Relaxed structures: NaRhF6

In NaRhF6, every F atom was replaced by Cl or Br. Each began in the structure of NaRhF6, and the atoms and the lattice relaxed within its symmetry.

NaRhF6 (R-3), spin-polarized, relaxed in r2SCAN (VASP) (doubtful):
{"group": "R-3", "cell": {"a": 5.089, "c": 14.656}, "sites": [["F", "18f", 0.0076, 0.3025, 0.4255], ["Na", "3a", 0, 0, 0], ["Rh", "3b", 0, 0, 0.5]]}

NaRhF6 (R-3), spin-polarized, relaxed in PBEsol (Quantum ESPRESSO):
{"group": "R-3", "cell": {"a": 5.379, "c": 14.705}, "sites": [["F", "18f", 0.0178, 0.7254, 0.5737], ["Na", "3a", 0, 0, 0], ["Rh", "3b", 0, 0, 0.5]]}

NaRhCl6 (R-3), relaxed in PBEsol (Quantum ESPRESSO):
{"group": "R-3", "cell": {"a": 6.218, "c": 16.124}, "sites": [["Cl", "18f", 0.0033, 0.6109, 0.0872], ["Na", "3a", 0, 0, 0], ["Rh", "3b", 0, 0, 0.5]]}

NaRhBr6 (R-3), relaxed in PBEsol (Quantum ESPRESSO):
{"group": "R-3", "cell": {"a": 6.626, "c": 16.664}, "sites": [["Br", "18f", 0.0004, 0.3888, 0.9138], ["Na", "3a", 0, 0, 0], ["Rh", "3b", 0, 0, 0.5]]}
